Relaxed structures: Ge5Sn

In Ge5Sn, one Sn atom in 5 was replaced by In or Sb. All runs used one cell of 30 atoms, in which the atoms and the lattice relaxed.

Ge5Sn (I-4m2), relaxed in PBE (GPAW):
{"group": "I-4m2", "cell": {"a": 4.178, "c": 17.801}, "sites": [["Ge", "2a", 0, 0, 0], ["Ge", "4e", 0, 0, 0.341], ["Ge", "4f", 0, 0.5, 0.0797], ["Sn", "2d", 0, 0.5, 0.75]]}

Ge5Sn (I-4m2), relaxed in PBEsol (CP2K):
{"group": "I-4m2", "cell": {"a": 4.181, "c": 17.804}, "sites": [["Ge", "2a", 0, 0, 0], ["Ge", "4e", 0, 0, 0.3414], ["Ge", "4f", 0, 0.5, 0.0794], ["Sn", "2d", 0, 0.5, 0.75]]}

In substituting for Sn in Ge5Sn (I-4m2), 1 in 5, relaxed in PBE (GPAW):
{"group": "I-4", "cell": {"a": 9.321, "c": 17.864}, "sites": [["Ge", "2c", 0, 0.5, 0.25], ["Ge", "4e", 0, 0, 0.1702], ["Ge", "4f", 0, 0.5, 0.5913], ["Ge", "8g", 0.0983, 0.1973, 0.4089], ["Ge", "8g", 0.099, 0.6997, 0.3297], ["Ge", "8g", 0.0991, 0.2001, 0.7494], ["Ge", "8g", 0.1017, 0.1996, 0.0909], ["Ge", "8g", 0.1022, 0.7005, 0.6701], ["In", "2b", 0, 0, 0.5], ["Sn", "8g", 0.1005, 0.6986, 0.0012]]}

In substituting for Sn in Ge5Sn (I-4m2), 1 in 5, relaxed in r2SCAN (VASP):
{"group": "I-4", "cell": {"a": 9.186, "c": 17.63}, "sites": [["Ge", "2c", 0, 0.5, 0.25], ["Ge", "4e", 0, 0, 0.1703], ["Ge", "4f", 0, 0.5, 0.5917], ["Ge", "8g", 0.0984, 0.1974, 0.4084], ["Ge", "8g", 0.099, 0.6997, 0.3296], ["Ge", "8g", 0.0992, 0.2001, 0.7495], ["Ge", "8g", 0.1015, 0.1998, 0.0912], ["Ge", "8g", 0.1021, 0.7005, 0.6703], ["In", "2b", 0, 0, 0.5], ["Sn", "8g", 0.1007, 0.6986, 0.0011]]}

In substituting for Sn in Ge5Sn (I-4m2), 1 in 5, relaxed in PBEsol (CP2K):
{"group": "I-4", "cell": {"a": 9.319, "c": 17.869}, "sites": [["Ge", "2c", 0, 0.5, 0.25], ["Ge", "4e", 0, 0, 0.1705], ["Ge", "4f", 0, 0.5, 0.5917], ["Ge", "8g", 0.0976, 0.196, 0.4088], ["Ge", "8g", 0.0989, 0.6998, 0.3296], ["Ge", "8g", 0.0993, 0.2002, 0.7494], ["Ge", "8g", 0.1015, 0.1997, 0.0912], ["Ge", "8g", 0.1021, 0.7006, 0.6703], ["In", "2b", 0, 0, 0.5], ["Sn", "8g", 0.1011, 0.6984, 0.0013]]}

Sb substituting for Sn in Ge5Sn (I-4m2), 1 in 5, relaxed in PBE (GPAW):
{"group": "I-4", "cell": {"a": 9.378, "c": 17.846}, "sites": [["Ge", "2c", 0, 0.5, 0.25], ["Ge", "4e", 0, 0, 0.1704], ["Ge", "4f", 0, 0.5, 0.591], ["Ge", "8g", 0.0974, 0.6992, 0.6708], ["Ge", "8g", 0.0977, 0.2005, 0.0914], ["Ge", "8g", 0.1008, 0.1999, 0.7508], ["Ge", "8g", 0.1017, 0.2028, 0.4078], ["Ge", "8g", 0.1017, 0.7, 0.3293], ["Sb", "2b", 0, 0, 0.5], ["Sn", "8g", 0.1004, 0.7012, 0.9986]]}

Sb substituting for Sn in Ge5Sn (I-4m2), 1 in 5, relaxed in r2SCAN (VASP):
{"group": "I-4", "cell": {"a": 9.252, "c": 17.587}, "sites": [["Ge", "2c", 0, 0.5, 0.25], ["Ge", "4e", 0, 0, 0.1705], ["Ge", "4f", 0, 0.5, 0.5914], ["Ge", "8g", 0.0976, 0.6992, 0.6709], ["Ge", "8g", 0.0979, 0.2004, 0.0917], ["Ge", "8g", 0.1007, 0.1999, 0.7507], ["Ge", "8g", 0.1016, 0.2029, 0.4073], ["Ge", "8g", 0.1018, 0.7, 0.3292], ["Sb", "2b", 0, 0, 0.5], ["Sn", "8g", 0.1003, 0.7011, 0.9987]]}

Sb substituting for Sn in Ge5Sn (I-4m2), 1 in 5, relaxed in PBEsol (CP2K):
{"group": "I-4", "cell": {"a": 9.382, "c": 17.833}, "sites": [["Ge", "2c", 0, 0.5, 0.25], ["Ge", "4e", 0, 0, 0.1707], ["Ge", "4f", 0, 0.5, 0.5915], ["Ge", "8g", 0.0973, 0.6992, 0.6711], ["Ge", "8g", 0.0974, 0.2007, 0.0919], ["Ge", "8g", 0.1009, 0.1999, 0.7508], ["Ge", "8g", 0.1016, 0.7001, 0.3291], ["Ge", "8g", 0.1017, 0.2028, 0.4074], ["Sb", "2b", 0, 0, 0.5], ["Sn", "8g", 0.1007, 0.7013, 0.9985]]}
